Relaxed structures: Ba5Hf4S13

In Ba5Hf4S13, every S atom was replaced by O, Se or Te. Each began in the structure of Ba5Hf4S13, and the atoms and the lattice relaxed within its symmetry.

Ba5Hf4S13 (I4/mmm), relaxed in r2SCAN (VASP):
{"group": "I4/mmm", "cell": {"a": 4.976, "c": 45.531}, "sites": [["Ba", "2a", 0, 0, 0], ["Ba", "4e", 0, 0, 0.1071], ["Ba", "4e", 0, 0, 0.211], ["Hf", "4e", 0, 0, 0.334], ["Hf", "4e", 0, 0, 0.4449], ["S", "2b", 0, 0, 0.5], ["S", "4e", 0, 0, 0.2795], ["S", "4e", 0, 0, 0.3904], ["S", "8g", 0, 0.5, 0.0545], ["S", "8g", 0, 0.5, 0.1632]]}

Ba5Hf4S13 (I4/mmm), relaxed in PBEsol (VASP):
{"group": "I4/mmm", "cell": {"a": 4.931, "c": 44.984}, "sites": [["Ba", "2a", 0, 0, 0], ["Ba", "4e", 0, 0, 0.1069], ["Ba", "4e", 0, 0, 0.2106], ["Hf", "4e", 0, 0, 0.3335], ["Hf", "4e", 0, 0, 0.4447], ["S", "2b", 0, 0, 0.5], ["S", "4e", 0, 0, 0.2788], ["S", "4e", 0, 0, 0.3901], ["S", "8g", 0, 0.5, 0.0546], ["S", "8g", 0, 0.5, 0.1632]]}

Ba5Hf4O13 (I4/mmm), relaxed in PBEsol (VASP):
{"group": "I4/mmm", "cell": {"a": 4.145, "c": 38.177}, "sites": [["Ba", "2a", 0, 0, 0], ["Ba", "4e", 0, 0, 0.1081], ["Ba", "4e", 0, 0, 0.2137], ["Hf", "4e", 0, 0, 0.3364], ["Hf", "4e", 0, 0, 0.4456], ["O", "2b", 0, 0, 0.5], ["O", "4e", 0, 0, 0.2823], ["O", "4e", 0, 0, 0.3914], ["O", "8g", 0, 0.5, 0.0543], ["O", "8g", 0, 0.5, 0.1629]]}

Ba5Hf4Se13 (I4/mmm), unstable to distortion according to a learned potential, relaxed in PBEsol (VASP):
{"group": "I4/mmm", "cell": {"a": 5.155, "c": 46.889}, "sites": [["Ba", "2a", 0, 0, 0], ["Ba", "4e", 0, 0, 0.1059], ["Ba", "4e", 0, 0, 0.2095], ["Hf", "4e", 0, 0, 0.3321], ["Hf", "4e", 0, 0, 0.4443], ["Se", "2b", 0, 0, 0.5], ["Se", "4e", 0, 0, 0.2775], ["Se", "4e", 0, 0, 0.3896], ["Se", "8g", 0, 0.5, 0.0545], ["Se", "8g", 0, 0.5, 0.1632]]}

Ba5Hf4Te13 (I4/mmm), unstable to distortion according to a learned potential, relaxed in PBEsol (VASP):
{"group": "I4/mmm", "cell": {"a": 5.54, "c": 50.088}, "sites": [["Ba", "2a", 0, 0, 0], ["Ba", "4e", 0, 0, 0.1026], ["Ba", "4e", 0, 0, 0.2066], ["Hf", "4e", 0, 0, 0.329], ["Hf", "4e", 0, 0, 0.4431], ["Te", "2b", 0, 0, 0.5], ["Te", "4e", 0, 0, 0.2748], ["Te", "4e", 0, 0, 0.3885], ["Te", "8g", 0, 0.5, 0.0535], ["Te", "8g", 0, 0.5, 0.1623]]}

Ba5Hf4Se13 (I4/mmm), held on the lattice of Ba5Hf4S13, relaxed in r2SCAN (VASP):
{"group": "I4/mmm", "cell": {"a": 4.978, "c": 45.516}, "sites": [["Ba", "2a", 0, 0, 0], ["Ba", "4e", 0, 0, 0.1071], ["Ba", "4e", 0, 0, 0.2098], ["Hf", "4e", 0, 0, 0.3313], ["Hf", "4e", 0, 0, 0.4441], ["Se", "2b", 0, 0, 0.5], ["Se", "4e", 0, 0, 0.276], ["Se", "4e", 0, 0, 0.389], ["Se", "8g", 0, 0.5, 0.0545], ["Se", "8g", 0, 0.5, 0.1626]]}

Ba5Hf4Se13 (I4/mmm), held on the lattice of Ba5Hf4S13, relaxed in PBEsol (VASP):
{"group": "I4/mmm", "cell": {"a": 4.933, "c": 44.959}, "sites": [["Ba", "2a", 0, 0, 0], ["Ba", "4e", 0, 0, 0.1065], ["Ba", "4e", 0, 0, 0.2084], ["Hf", "4e", 0, 0, 0.3302], ["Hf", "4e", 0, 0, 0.4436], ["Se", "2b", 0, 0, 0.5], ["Se", "4e", 0, 0, 0.2749], ["Se", "4e", 0, 0, 0.3885], ["Se", "8g", 0, 0.5, 0.0541], ["Se", "8g", 0, 0.5, 0.1616]]}
